Crystal record: CrFe5Zn2 (I4/mmm)

CrFe5Zn2 was built from CrNi5Cu2 (I4/mmm) by replacing Ni by Fe, then replacing Cu by Zn.

Structure relaxed by PBEsol in the program VASP. Relaxed separately: the machine-learned potential PET-OMat-S.

Computing times, on virtual CPUs of a shared AMD EPYC server
Method | k-points | One run
PBEsol (VASP) | 10×10×10 | not given
v2-sregTM (VASP) | 10×10×10 | not given
r2SCAN (our DFT code) | 10×10×10 | 2 min on 1 CPU
PET-OMat-S | n/a | under 1 s on 1 CPU
PBEsol+DMFT (w2dynamics) | 10×10×10 | not given
One run is the wall time to compute the 8-atom cell from scratch, at fixed geometry with those k-points, plus any analysis of its bands, orbitals and charges, which differs between methods. DMFT's k-points and times are for primitive cells, which can have fewer atoms, and one run covers its bands and all the iterations of its loop.

Bulk CrFe5Zn2 was computed with parallel spins. At its relaxed geometry under PBEsol, one antiparallel start ends about 120 meV per magnetic atom higher, and no other order was tried.

data_CrFe5Zn2
_symmetry_space_group_name_H-M 'I4/mmm'
_symmetry_Int_Tables_number 139
_cell_length_a 3.552
_cell_length_b 3.552
_cell_length_c 14.109
_cell_angle_alpha 90
_cell_angle_beta 90
_cell_angle_gamma 90
loop_
_atom_site_label
_atom_site_fract_x
_atom_site_fract_y
_atom_site_fract_z
Cr1 0 0 0
Fe1 0 0 0.5
Fe2 0 0.5 0.1173
Zn1 0 0 0.2502

Property | Method and value
Formation energy (eV/atom) | PET-OMat-S gives 0.058
Volume per atom (Å³) | PET-OMat-S gives 11.94
Bulk modulus (GPa) | PET-OMat-S gives 98

The hybrid HSE06 in our DFT code has no result, as its electronic state failed the program's own checks. Dynamical mean-field theory (PBEsol+DMFT in w2dynamics; U = 4.5 eV and J = 0.7 eV on Cr d; U = 6.6 eV and J = 0.82 eV on Fe d) describes the paramagnet at 600 K. Such results depend on U and J. The paramagnet is a metal whose quasiparticles are damped, so its mass enhancement is rough. It has a mass enhancement of 2.4 and unscreened d moments of up to 1.0 μB.

At 0 K, PBEsol in our DFT code finds no imaginary vibration at the zone centre. In PBEsol it is unstable against its elements.